Computed properties of GaPbBi2 (Fm-3m)

This crystal was built from GaSnBi2 (Fm-3m) by replacing Sn by Pb.

Method
Our DFT code relaxed the cell in r2SCAN, with our DFT code's soft PAW datasets, plane waves to 500 eV, Gaussian smearing of 0.1 eV. A copy was also relaxed with the hybrid HSE06 (our DFT code) and PBEsol (our DFT code).

Computing times, on virtual CPUs of a shared AMD EPYC server
Method | k-points | One run
r2SCAN (our DFT code) | 9×9×9 | 28 s on 1 CPU
r2SCAN (GPAW) | 9×9×9 | not given
PBEsol (our DFT code) | 9×9×9 | 19 s on 1 CPU
rMS-RPBEl (VASP) | 9×9×9 | not given
LAK (VASP) | 9×9×9 | not given
HSE06 (our DFT code) | 7×7×7 | 41 s on 4 CPUs
HSE12s+SOC (our DFT code) | 7×7×7 | 79 s on 12 CPUs
One run is the wall time to compute the 4-atom cell from scratch, at fixed geometry with those k-points, plus any analysis of its bands, orbitals and charges, which differs between methods.

A machine-learned potential finds that this structure, once disturbed, distorts and gains at least 46 meV per atom. HSE06 tends to make a metal's bands too wide and its moments too large, so a GGA is often nearer to measurement. The density of states is a broadened average over interpolated bands, and can be 20% or more from the value at the Fermi level itself.

Properties
Formation energy (eV/atom): r2SCAN gives 0.215, HSE06 gives 0.170, PBEsol gives 0.112
Volume per atom (Å³): r2SCAN gives 28.79, HSE06 gives 28.70, PBEsol gives 27.62
Density of states at E_F (states/eV per atom): r2SCAN gives 0.65, HSE06 gives 0.56, PBEsol gives 0.66
Highest phonon at Γ (cm⁻¹): PBEsol gives 75

It has no band gap in r2SCAN. It has none in HSE06 or HSE12s+SOC either. With 12×12×12 k-points in place of 9×9×9, r2SCAN gives a density of states at E_F of 0.57 states/eV per atom. LAK in the program VASP disagrees on the volume per atom, giving 32.44 Å³.

Stability
At 0 K, AM05 in the program VASP finds no imaginary vibration at the zone centre, though HSE06 finds it unstable against strain. In r2SCAN it is unstable against its elements.

Structure
The crystal is cubic (Fm-3m). Its primitive cell in JSON:
{"lattice_angstrom": [[0.0, 3.8617, 3.8617], [3.8617, 0.0, 3.8617], [3.8617, 3.8617, 0.0]], "species": ["Ga", "Pb", "Bi", "Bi"], "fractional": [[0.0, 0.0, 0.0], [0.5, 0.5, 0.5], [0.25, 0.25, 0.25], [0.75, 0.75, 0.75]]}